Relaxed structures: Fe2Co3Pt2Ni

In Fe2Co3Pt2Ni, every Co atom was replaced by Mn, Rh or Pd. Each began in the structure of Fe2Co3Pt2Ni, and the atoms and the lattice relaxed within its symmetry.

Fe2Co3Pt2Ni (Pmm2), spin-polarized, unstable to distortion according to a learned potential, relaxed in PBEsol (VASP):
{"group": "Pmm2", "cell": {"a": 2.798, "b": 5.549, "c": 6.154}, "sites": [["Co", "1c", 0.5, 0, 0.7197], ["Co", "1d", 0.5, 0.5, 0.2793], ["Co", "1d", 0.5, 0.5, 0.7203], ["Fe", "2g", 0, 0.2511, 0.5004], ["Ni", "1c", 0.5, 0, 0.2809], ["Pt", "2g", 0, 0.2499, 0.9994]]}

Fe2Rh3Pt2Ni (Pmm2), spin-polarized, relaxed in PBEsol (VASP):
{"group": "Pmm2", "cell": {"a": 2.664, "b": 5.321, "c": 7.336}, "sites": [["Fe", "2g", 0, 0.2447, 0.4958], ["Ni", "1c", 0.5, 0, 0.2656], ["Pt", "2g", 0, 0.2479, 0.0048], ["Rh", "1c", 0.5, 0, 0.7321], ["Rh", "1d", 0.5, 0.5, 0.2702], ["Rh", "1d", 0.5, 0.5, 0.7309]]}

Fe2Pd3Pt2Ni (Pmm2), spin-polarized, relaxed in PBEsol (VASP):
{"group": "Pmm2", "cell": {"a": 2.682, "b": 5.351, "c": 7.53}, "sites": [["Fe", "2g", 0, 0.2366, 0.4925], ["Ni", "1c", 0.5, 0, 0.2638], ["Pd", "1c", 0.5, 0, 0.7355], ["Pd", "1d", 0.5, 0.5, 0.27], ["Pd", "1d", 0.5, 0.5, 0.7304], ["Pt", "2g", 0, 0.2475, 0.0076]]}

Fe2Rh3Pt2Ni (Pmm2), held on the lattice of Fe2Co3Pt2Ni, spin-polarized, relaxed in r2SCAN (VASP):
{"group": "Pmm2", "cell": {"a": 2.847, "b": 5.654, "c": 6.129}, "sites": [["Fe", "2g", 0, 0.2423, 0.4891], ["Ni", "1c", 0.5, 0, 0.2799], ["Pt", "2g", 0, 0.2404, 0.0102], ["Rh", "1c", 0.5, 0, 0.7195], ["Rh", "1d", 0.5, 0.5, 0.2785], ["Rh", "1d", 0.5, 0.5, 0.7234]]}

Fe2Rh3Pt2Ni (Pmm2), held on the lattice of Fe2Co3Pt2Ni, spin-polarized, relaxed in PBEsol (VASP):
{"group": "Pmm2", "cell": {"a": 2.798, "b": 5.548, "c": 6.155}, "sites": [["Fe", "2g", 0, 0.2116, 0.4865], ["Ni", "1c", 0.5, 0, 0.2509], ["Pt", "2g", 0, 0.2591, 0.0121], ["Rh", "1c", 0.5, 0, 0.7422], ["Rh", "1d", 0.5, 0.5, 0.2991], ["Rh", "1d", 0.5, 0.5, 0.7106]]}
